Trigonal Hf2TiPt9 from first principles

This crystal was built from TiPt3 (Pm-3m) by replacing 66.7% of the Ti by Hf in an ordered pattern.

How was it computed?
We optimised the atoms and lattice with plane-wave r2SCAN, keeping the symmetry. For comparison we relaxed it with the hybrid HSE06 and PBEsol.

Computing times, on virtual CPUs of a shared Intel Xeon server
Method | k-points | One run
r2SCAN | 7×7×5 | 2.9 min on 1 CPU
PBEsol | 7×7×5 | 1.7 min on 1 CPU
HSE06 | 7×7×5 | 1.7 min on 12 CPUs
One run is the wall time to compute the 12-atom cell from scratch, at fixed geometry with those k-points, plus any analysis of its bands, orbitals and charges, which differs between methods.

HSE06 tends to make a metal's bands too wide and its moments too large, so a GGA is often nearer to measurement. The density of states is a broadened average over interpolated bands, and can be 20% or more from the value at the Fermi level itself.

What does the calculation predict?
Property | Method and value
Formation energy (eV/atom) | r2SCAN gives −1.064, HSE06 gives −1.170, PBEsol gives −1.017
Volume per atom (Å³) | r2SCAN gives 15.76, HSE06 gives 15.67, PBEsol gives 15.51
Bulk modulus (GPa) | PBEsol gives 261
Density of states within 0.4 eV of E_F (states/eV per atom) | r2SCAN gives 0.42, HSE06 gives 0.28, PBEsol gives 0.45
Shear modulus (GPa) | PBEsol gives 123
Debye temperature from elasticity (K) | PBEsol gives 337

It has no band gap in r2SCAN, and the states at the Fermi level are mainly Ti d and Pt d. It has none in HSE06 either.

What is known of its stability?
At 0 K, r2SCAN finds no imaginary vibration at the zone centre. Its r2SCAN energy of mixing from TiPt3 and HfPt3 in the Pm-3m structure is +7 meV/atom.

Where are the atoms?
The crystal is trigonal (P-3m1). Its primitive cell in extended XYZ format, in Å:
12
Lattice="3.9812 0 3.9812 0 3.9812 3.9812 -3.9767 -3.9767 3.9767" pbc="T T T"
Hf -3.968 -3.968 3.968
Hf -0.006 -0.006 7.968
Ti 0.002 0.002 3.98
Pt -0.003 1.971 2.011
Pt 0.002 1.992 5.97
Pt 0.006 -1.968 5.949
Pt 1.971 -0.003 2.011
Pt 1.992 0.002 5.97
Pt -1.968 0.006 5.949
Pt -1.968 -1.968 3.975
Pt 1.971 1.971 3.984
Pt 1.992 1.992 7.961